Relaxed structures: TiN

The amount of Nb in TiN was varied, by putting it in place of one Ti atom in cells of 54, 32 and 16 atoms. In each cell the atoms and the lattice relaxed.

Nb substituting for Ti in TiN (Fm-3m), 3.7% Nb, relaxed in r2SCAN (VASP):
{"group": "Fm-3m", "cell": {"a": 12.74}, "sites": [["N", "4b", 0, 0, 0.5], ["N", "24e", 0, 0, 0.1702], ["N", "32f", 0.1666, 0.1666, 0.1666], ["N", "48i", 0, 0.1668, 0.3332], ["Nb", "4a", 0, 0, 0], ["Ti", "24e", 0, 0, 0.3337], ["Ti", "32f", 0.1668, 0.1668, 0.3332], ["Ti", "48h", 0, 0.1669, 0.1669]]}

Nb substituting for Ti in TiN (Fm-3m), 3.7% Nb, relaxed in PBEsol (VASP):
{"group": "Fm-3m", "cell": {"a": 12.639}, "sites": [["N", "4b", 0, 0, 0.5], ["N", "24e", 0, 0, 0.17], ["N", "32f", 0.1666, 0.1666, 0.1666], ["N", "48i", 0, 0.1667, 0.3333], ["Nb", "4a", 0, 0, 0], ["Ti", "24e", 0, 0, 0.3337], ["Ti", "32f", 0.1667, 0.1667, 0.3333], ["Ti", "48h", 0, 0.167, 0.167]]}

Nb substituting for Ti in TiN (Fm-3m), 6.25% Nb, relaxed in r2SCAN (VASP):
{"group": "Im-3m", "cell": {"a": 8.504}, "sites": [["N", "8c", 0.25, 0.25, 0.25], ["N", "12d", 0, 0.25, 0.5], ["N", "12e", 0, 0, 0.2552], ["Nb", "2a", 0, 0, 0], ["Ti", "6b", 0, 0, 0.5], ["Ti", "24h", 0, 0.2506, 0.2506]]}

Nb substituting for Ti in TiN (Fm-3m), 6.25% Nb, relaxed in PBEsol (VASP):
{"group": "Im-3m", "cell": {"a": 8.437}, "sites": [["N", "8c", 0.25, 0.25, 0.25], ["N", "12d", 0, 0.25, 0.5], ["N", "12e", 0, 0, 0.2548], ["Nb", "2a", 0, 0, 0], ["Ti", "6b", 0, 0, 0.5], ["Ti", "24h", 0, 0.2509, 0.2509]]}

Nb substituting for Ti in TiN (Fm-3m), 12.5% Nb, relaxed in r2SCAN (VASP):
{"group": "Fm-3m", "cell": {"a": 8.527}, "sites": [["N", "8c", 0.25, 0.25, 0.25], ["N", "24e", 0, 0, 0.2539], ["Nb", "4a", 0, 0, 0], ["Ti", "4b", 0, 0, 0.5], ["Ti", "24d", 0, 0.25, 0.25]]}

Nb substituting for Ti in TiN (Fm-3m), 12.5% Nb, relaxed in PBEsol (VASP):
{"group": "Fm-3m", "cell": {"a": 8.461}, "sites": [["N", "8c", 0.25, 0.25, 0.25], ["N", "24e", 0, 0, 0.2538], ["Nb", "4a", 0, 0, 0], ["Ti", "4b", 0, 0, 0.5], ["Ti", "24d", 0, 0.25, 0.25]]}

Nb substituting for Ti in TiN (Fm-3m), 12.5% Nb, relaxed in WC (Quantum ESPRESSO):
{"group": "Fm-3m", "cell": {"a": 8.475}, "sites": [["N", "8c", 0.25, 0.25, 0.25], ["N", "24e", 0, 0, 0.254], ["Nb", "4a", 0, 0, 0], ["Ti", "4b", 0, 0, 0.5], ["Ti", "24d", 0, 0.25, 0.25]]}

Nb substituting for Ti in TiN (Fm-3m), 12.5% Nb, relaxed in revTPSS (VASP):
{"group": "Fm-3m", "cell": {"a": 8.535}, "sites": [["N", "8c", 0.25, 0.25, 0.25], ["N", "24e", 0, 0, 0.2552], ["Nb", "4a", 0, 0, 0], ["Ti", "4b", 0, 0, 0.5], ["Ti", "24d", 0, 0.25, 0.25]]}
